Computed properties of GeSnSeTe (P4/mmm)

GeSnSeTe was built from PbSnSeTe (P4/mmm; itself made from PbSnTe2 by substitution) by replacing Pb by Ge.

The geometry is from PBE (GPAW, 550 eV cutoff) under symmetry constraints. Values from the machine-learned potential PET-MAD-S 1.6 follow a separate relaxation.

Computing times, on virtual CPUs of a shared server
Method | k-points | One run
PBE (GPAW) | 8×8×6 | 75 s on 2 CPUs
r2SCAN (VASP) | 8×8×6 | not given
PET-MAD-S 1.6 | n/a | under 1 s on 1 CPU
One run is the wall time to compute the 4-atom cell from scratch, at fixed geometry with those k-points, plus any analysis of its bands, orbitals and charges, which differs between methods.

A machine-learned potential finds that this structure, once disturbed, distorts and gains at least 42 meV per atom.

Property | PBE | PET-MAD-S 1.6
Formation energy (eV/atom) | −0.211 | −0.173
Volume per atom (Å³) | 27.58 | 27.30
Bulk modulus (GPa) | n/a | 47

It has no band gap in PBE.

At 0 K, PET-MAD-S 1.6 finds it unstable, with imaginary vibration at the zone centre (down to 121i cm⁻¹).

The crystal is tetragonal (P4/mmm). Its primitive cell in extended XYZ format, in Å:
4
Lattice="4.2509 0 0 0 0 -4.2509 0 6.1052 0" pbc="T T T"
Se 0 3.053 0
Sn 2.125 3.053 -2.125
Te 2.125 0 -2.125
Ge 0 0 0

Sn has 4 Se at 3.01 and 2 Te at 3.05 Å; Ge has 2 Se at 3.05 and 4 Te at 3.01 Å.